Relaxed structures: PtNiCuAl

In PtNiCuAl, one Ni atom in 8 was replaced by Mn or Fe. All runs used one cell of 32 atoms, in which the atoms and the lattice relaxed.

PtNiCuAl (Pmmm), relaxed in PBEsol:
{"group": "Pmmm", "cell": {"a": 3.521, "b": 3.745, "c": 3.777}, "sites": [["Al", "1d", 0.5, 0, 0.5], ["Cu", "1f", 0.5, 0.5, 0], ["Ni", "1a", 0, 0, 0], ["Pt", "1g", 0, 0.5, 0.5]]}

Mn substituting for Ni in PtNiCuAl (Pmmm), 1 in 8, spin-polarized, relaxed in PBEsol:
{"group": "Fmmm", "cell": {"a": 7.577, "b": 14.169, "c": 14.975}, "sites": [["Al", "16k", 0.25, 0.1229, 0.25], ["Al", "16o", 0.2379, 0.1298, 0.5], ["Cu", "16m", 0, 0.1252, 0.3737], ["Cu", "16m", 0, 0.1259, 0.1256], ["Mn", "4a", 0, 0, 0], ["Ni", "4b", 0, 0, 0.5], ["Ni", "8c", 0, 0.25, 0.25], ["Ni", "8h", 0, 0.246, 0], ["Ni", "8i", 0, 0, 0.249], ["Pt", "16j", 0.25, 0.25, 0.1272], ["Pt", "16n", 0.2492, 0, 0.3774]]}

Mn substituting for Ni in PtNiCuAl (Pmmm), 1 in 8, spin-polarized, relaxed in r2SCAN:
{"group": "Fmmm", "cell": {"a": 7.635, "b": 14.172, "c": 15.036}, "sites": [["Al", "16k", 0.25, 0.123, 0.25], ["Al", "16o", 0.2344, 0.1307, 0.5], ["Cu", "16m", 0, 0.1254, 0.3734], ["Cu", "16m", 0, 0.1262, 0.1265], ["Mn", "4a", 0, 0, 0], ["Ni", "4b", 0, 0, 0.5], ["Ni", "8c", 0, 0.25, 0.25], ["Ni", "8h", 0, 0.2447, 0], ["Ni", "8i", 0, 0, 0.2488], ["Pt", "16j", 0.25, 0.25, 0.1272], ["Pt", "16n", 0.2488, 0, 0.3773]]}

Fe substituting for Ni in PtNiCuAl (Pmmm), 1 in 8, spin-polarized, relaxed in PBEsol:
{"group": "Fmmm", "cell": {"a": 7.555, "b": 14.142, "c": 14.977}, "sites": [["Al", "16k", 0.25, 0.1237, 0.25], ["Al", "16o", 0.245, 0.1277, 0.5], ["Cu", "16m", 0, 0.1249, 0.3745], ["Cu", "16m", 0, 0.1256, 0.1254], ["Fe", "4a", 0, 0, 0], ["Ni", "4b", 0, 0, 0.5], ["Ni", "8c", 0, 0.25, 0.25], ["Ni", "8h", 0, 0.2482, 0], ["Ni", "8i", 0, 0, 0.2499], ["Pt", "16j", 0.25, 0.25, 0.1263], ["Pt", "16n", 0.2497, 0, 0.1235]]}

Fe substituting for Ni in PtNiCuAl (Pmmm), 1 in 8, spin-polarized, relaxed in r2SCAN:
{"group": "Fmmm", "cell": {"a": 7.61, "b": 14.134, "c": 15.046}, "sites": [["Al", "16k", 0.25, 0.1237, 0.25], ["Al", "16o", 0.2422, 0.1283, 0.5], ["Cu", "16m", 0, 0.125, 0.3744], ["Cu", "16m", 0, 0.126, 0.1263], ["Fe", "4a", 0, 0, 0], ["Ni", "4b", 0, 0, 0.5], ["Ni", "8c", 0, 0.25, 0.25], ["Ni", "8h", 0, 0.2468, 0], ["Ni", "8i", 0, 0, 0.2497], ["Pt", "16j", 0.25, 0.25, 0.1265], ["Pt", "16n", 0.2499, 0, 0.1236]]}
